Relaxed structures: ScVAl2Sb2

Superlattices of ScVAl2Sb2 and HfVAl2Sb2 were built with (010) interfaces. Each has n planes of Sc and then n of Hf, and n was varied. Indices refer to the conventional cell of the ordered crystal (F222). Each stands free: its atoms and lattice relaxed, so the two kinds of layer share one in-plane lattice. The two pure crystals are given unstrained, in the same structure.

HfScV2Al4Sb4 (C222), 2 + 2 superlattice, relaxed in PBEsol (Quantum ESPRESSO):
{"group": "C222", "cell": {"a": 5.306, "b": 9.263, "c": 18.065}, "sites": [["Al", "4i", 0, 0, 0.09], ["Al", "4i", 0, 0, 0.4108], ["Al", "4j", 0, 0.5, 0.1593], ["Al", "4j", 0, 0.5, 0.3385], ["Hf", "4k", 0.25, 0.25, 0.3755], ["Sb", "4k", 0.25, 0.25, 0.0416], ["Sb", "4k", 0.25, 0.25, 0.2076], ["Sb", "4k", 0.25, 0.25, 0.5421], ["Sb", "4k", 0.25, 0.25, 0.7088], ["Sc", "4k", 0.25, 0.25, 0.8746], ["V", "2b", 0, 0.5, 0], ["V", "2c", 0, 0.5, 0.5], ["V", "4i", 0, 0, 0.2512]]}
